Relaxed structures: LaSi2TaO8

In LaSi2TaO8, one O atom in 32 (site 2 of 2) was replaced by N or Cl. All runs used one cell of 48 atoms, in which the atoms and the lattice relaxed.

LaSi2TaO8 (I-4), relaxed in HSE06:
{"group": "I-4", "cell": {"a": 4.787, "c": 11.067}, "sites": [["La", "2b", 0, 0, 0.5], ["O", "8g", 0.1246, 0.7467, 0.9153], ["O", "8g", 0.1737, 0.2355, 0.3103], ["Si", "2a", 0, 0, 0], ["Si", "2c", 0, 0.5, 0.25], ["Ta", "2d", 0, 0.5, 0.75]]}

N substituting for O (site 2 of 2) in LaSi2TaO8 (I-4), 1 in 32, spin-polarized, relaxed in HSE06 (doubtful: the cells may differ in a second way, such as a distortion that only some of them made, so their differences needn't come from the stated change):
48
Lattice="-4.9282 4.6199 -0.3245 -4.911 -4.6077 -0.4413 0.8641 4.7553 11.8436" pbc="T T T"
O -8.661 -0.596 -0.123
O -3.766 -0.619 0.294
O -6.146 0.555 0.664
O -1.223 0.561 1.017
O -8.236 1.499 1.649
O -5.868 -1.442 1.97
O -3.337 1.48 2.008
O -5.868 3.174 1.969
Si -4.551 -2.229 2.593
Ta -6.934 0.127 2.552
Si -4.573 2.386 2.615
Ta -2.012 0.123 2.922
O -3.704 -0.988 3.265
O -5.443 1.146 3.299
O -3.702 3.609 3.295
O -0.503 1.107 3.666
O -7.832 1.282 4.234
O -6.582 3.664 4.41
O -2.851 1.296 4.572
O -1.65 3.66 4.864
Si -7.105 2.341 5.249
La -4.579 -0.038 5.487
La -4.571 4.384 5.524
Si -2.067 2.273 5.639
O -5.811 1.796 5.991
O -0.801 1.638 6.367
O -8.202 2.942 6.352
N -3.215 2.76 6.875
O -5.36 3.885 7.766
O -3.005 0.929 7.992
O -0.466 3.856 8.128
O -3.002 5.546 8.091
Si -6.606 4.794 8.336
Ta -4.076 2.548 8.707
Ta -4.072 7.117 8.7
Si -1.699 4.762 8.756
O -5.76 1.394 8.982
O -7.497 3.547 8.981
O -5.772 6.027 9.022
O -2.563 3.557 9.484
O -4.956 3.703 10.37
O -3.677 1.433 10.469
O -3.718 6.054 10.539
O -0.007 3.684 10.734
La -6.632 6.889 11.259
Si -4.182 4.718 11.397
La -1.736 6.871 11.628
Si 0.744 4.714 11.76

N substituting for O (site 2 of 2) in LaSi2TaO8 (I-4), 1 in 32, spin-polarized, relaxed in PBEsol:
48
Lattice="-4.8478 4.7579 -0.0534 -4.8285 -4.7389 -0.0581 0.1194 4.7541 11.0751" pbc="T T T"
La -7.225 -2.363 -0.078
Si -9.64 0.052 -0.107
La -7.178 2.419 -0.075
Si -4.811 0.037 -0.022
O -8.433 -0.59 0.82
O -3.6 -0.607 0.885
O -6.052 0.612 0.92
O -1.202 0.613 0.942
O -8.387 1.575 1.932
O -3.56 1.542 2.017
O -6.105 3.214 2.037
O -6.107 -1.546 2.077
Si -4.798 -2.372 2.717
Ta -7.247 0.04 2.681
Si -4.829 2.374 2.691
Ta -2.387 0.024 2.762
O -3.975 -1.094 3.401
O -5.68 1.134 3.404
O -3.978 3.63 3.372
O -0.796 1.091 3.458
O -7.979 1.24 4.369
O -3 1.19 4.453
O -6.652 3.624 4.535
O -1.862 3.659 4.656
Si -7.313 2.367 5.389
La -4.789 0.075 5.487
Si -2.33 2.313 5.482
La -4.736 4.622 5.492
O -6.214 1.631 6.314
O -1.117 1.651 6.367
O -8.494 2.991 6.389
N -3.634 2.734 6.573
O -3.583 0.806 7.606
O -5.843 3.88 7.566
O -1.044 3.884 7.594
O -3.62 5.566 7.622
Si -7.09 4.776 8.205
Si -2.264 4.816 8.252
Ta -4.687 7.17 8.252
Ta -4.629 2.478 8.374
O -6.253 1.303 8.909
O -7.946 3.526 8.885
O -6.281 6.052 8.871
O -3.086 3.591 9.054
O -5.303 8.375 10.032
O -4.066 1.291 10.107
O -5.333 3.625 10.068
O -4.142 6.045 10.129

N substituting for O (site 2 of 2) in LaSi2TaO8 (I-4), 1 in 32, spin-polarized, relaxed in r2SCAN (doubtful: the cells may differ in a second way, such as a distortion that only some of them made, so their differences needn't come from the stated change):
48
Lattice="-4.9095 4.6516 -0.2912 -4.8964 -4.6399 -0.3457 0.719 4.7103 11.6811" pbc="T T T"
La -7.385 2.199 -0.467
O -8.623 -0.615 0.056
O -3.75 -0.663 0.424
O -6.116 0.548 0.74
O -1.217 0.548 1.011
O -8.28 1.472 1.701
O -5.948 3.137 1.948
O -5.955 -1.515 1.979
O -3.403 1.453 1.991
Si -4.624 -2.288 2.608
Ta -6.998 0.092 2.586
Si -4.642 2.358 2.602
Ta -2.097 0.086 2.888
O -3.785 -1.036 3.275
O -5.495 1.124 3.323
O -3.776 3.593 3.272
O -0.569 1.077 3.617
O -7.872 1.263 4.26
O -6.628 3.654 4.424
O -2.896 1.28 4.53
O -1.71 3.657 4.81
Si -7.144 2.329 5.27
La -4.602 -0.046 5.501
La -4.595 4.402 5.509
Si -2.116 2.267 5.593
O -5.862 1.765 6.022
O -0.854 1.626 6.327
O -8.24 2.923 6.379
N -3.272 2.734 6.828
O -5.449 3.849 7.716
O -3.114 0.852 7.925
O -0.582 3.824 8.006
O -3.121 5.511 7.989
Si -6.689 4.755 8.306
Ta -4.168 2.509 8.645
Ta -4.175 7.117 8.599
Si -1.807 4.736 8.651
O -5.846 1.345 8.949
O -7.563 3.512 8.98
O -5.856 6.011 8.959
O -2.648 3.534 9.416
O -5.029 3.687 10.282
O -3.757 1.386 10.433
O -3.794 6.033 10.489
O -0.092 3.66 10.566
Si -4.266 4.693 11.33
La -1.792 6.899 11.518
Si 0.64 4.692 11.613

Cl substituting for O (site 2 of 2) in LaSi2TaO8 (I-4), 1 in 32, spin-polarized, relaxed in HSE06:
48
Lattice="-4.8253 4.6635 -0.3989 -4.8706 -4.7021 0.0964 0.3574 4.1038 12.1236" pbc="T T T"
La -7.277 -2.006 -0.025
O -6.1 0.525 0.465
O -3.996 4.088 0.531
O -1.477 0.694 0.793
O -3.766 -0.633 0.92
O -3.742 1.752 1.924
O -6.239 3.371 2
O -8.386 1.467 2.081
O -6.151 -1.264 2.217
Ta -2.687 0.187 2.545
Si -4.952 2.599 2.694
Si -4.835 -2.159 2.758
Ta -7.289 0.167 3.278
O -0.973 1.379 3.342
O -5.785 1.342 3.365
O -3.971 -0.994 3.513
O -4.13 3.733 3.516
O -2.992 0.946 4.409
O -6.667 -1.156 4.706
Si -1.746 1.932 4.734
O -7.794 1.078 4.924
O -6.577 3.284 5.753
O -0.718 1.7 5.907
Si -6.984 1.805 6.243
La -4.39 -0.778 6.311
La -4.576 4.451 6.321
O -5.949 0.734 6.784
Cl -3.347 2.07 7.017
O -8.266 2.06 7.251
O -5.616 3.046 8.391
O -0.73 3.04 8.476
O -3.263 4.695 8.472
O -3.289 0.117 8.727
Si -6.847 3.973 9.028
Si -1.951 3.925 9.134
Ta -4.336 6.355 9.131
Ta -4.436 1.69 9.413
O -5.972 5.205 9.663
O -5.993 0.575 9.766
O -2.798 2.721 9.919
O -7.664 2.848 9.873
O -5.262 7.629 10.671
O -4.984 2.906 10.941
O -3.702 5.316 11.008
O -3.998 0.64 11.264
La -6.895 6.32 11.769
Si -4.408 4.144 11.87
Si 0.139 4.15 12.038

Cl substituting for O (site 2 of 2) in LaSi2TaO8 (I-4), 1 in 32, spin-polarized, relaxed in PBEsol:
48
Lattice="-4.8299 4.6786 -0.3928 -4.8586 -4.7005 0.0911 0.3552 4.1132 11.9278" pbc="T T T"
La -7.271 -2.026 -0.035
O -6.147 0.524 0.485
O -4.037 4.029 0.593
O -1.501 0.668 0.781
O -3.808 -0.665 0.945
O -3.72 1.746 1.88
O -8.375 1.482 2.007
O -6.267 3.363 1.98
O -6.163 -1.275 2.173
Ta -2.685 0.181 2.534
Si -4.934 2.617 2.634
Si -4.824 -2.161 2.701
Ta -7.265 0.178 3.174
O -5.751 1.334 3.307
O -0.982 1.361 3.299
O -3.979 -1.01 3.518
O -4.129 3.751 3.488
O -3.01 0.95 4.386
O -6.655 -1.122 4.656
Si -1.755 1.955 4.702
O -7.776 1.106 4.828
O -6.563 3.325 5.605
O -0.683 1.724 5.85
Si -6.952 1.843 6.138
La -4.54 4.447 6.137
La -4.363 -0.753 6.177
O -5.903 0.778 6.708
Cl -3.3 2.114 6.908
O -8.241 2.121 7.151
O -5.611 3.075 8.2
O -0.722 3.059 8.31
O -3.279 4.723 8.315
O -3.308 0.122 8.549
Si -6.849 4.001 8.846
Si -1.955 3.944 8.98
Ta -4.339 6.385 8.952
Ta -4.442 1.711 9.217
O -5.973 5.248 9.482
O -6.001 0.602 9.639
O -7.666 2.865 9.708
O -2.802 2.734 9.772
O -5.252 7.653 10.466
O -5.014 2.924 10.741
O -3.726 5.342 10.834
O -3.961 0.652 11.105
La -6.881 6.377 11.579
Si -4.44 4.156 11.69
Si 0.152 4.148 11.86

Cl substituting for O (site 2 of 2) in LaSi2TaO8 (I-4), 1 in 32, spin-polarized, relaxed in r2SCAN:
48
Lattice="-4.8326 4.6714 -0.4025 -4.8759 -4.7077 0.0994 0.3588 4.0991 12.0873" pbc="T T T"
La -7.28 -2.025 -0.028
O -6.115 0.523 0.488
O -4.005 4.071 0.545
O -1.479 0.671 0.8
O -3.78 -0.636 0.928
O -3.743 1.749 1.926
O -6.255 3.356 2.006
O -8.396 1.463 2.056
O -6.157 -1.287 2.208
Ta -2.693 0.176 2.548
Si -4.959 2.59 2.696
Si -4.841 -2.18 2.754
Ta -7.299 0.158 3.248
O -0.97 1.367 3.346
O -5.779 1.321 3.364
O -3.985 -1.014 3.523
O -4.147 3.734 3.517
O -3.003 0.944 4.412
O -6.692 -1.159 4.699
Si -1.752 1.933 4.731
O -7.813 1.093 4.886
O -6.581 3.291 5.698
O -0.72 1.708 5.902
Si -6.994 1.815 6.203
La -4.389 -0.762 6.266
La -4.569 4.447 6.264
O -5.963 0.743 6.753
Cl -3.342 2.069 7.002
O -8.266 2.082 7.222
O -5.622 3.049 8.35
O -0.728 3.05 8.441
O -3.262 4.708 8.442
O -3.299 0.109 8.705
Si -6.855 3.974 8.99
Si -1.95 3.933 9.105
Ta -4.344 6.362 9.078
Ta -4.439 1.695 9.38
O -5.978 5.212 9.62
O -6.003 0.578 9.749
O -7.672 2.843 9.835
O -2.796 2.727 9.891
O -5.253 7.639 10.624
O -4.994 2.914 10.903
O -3.719 5.318 10.981
O -3.998 0.638 11.256
La -6.887 6.333 11.736
Si -4.42 4.143 11.845
Si 0.152 4.141 12.013
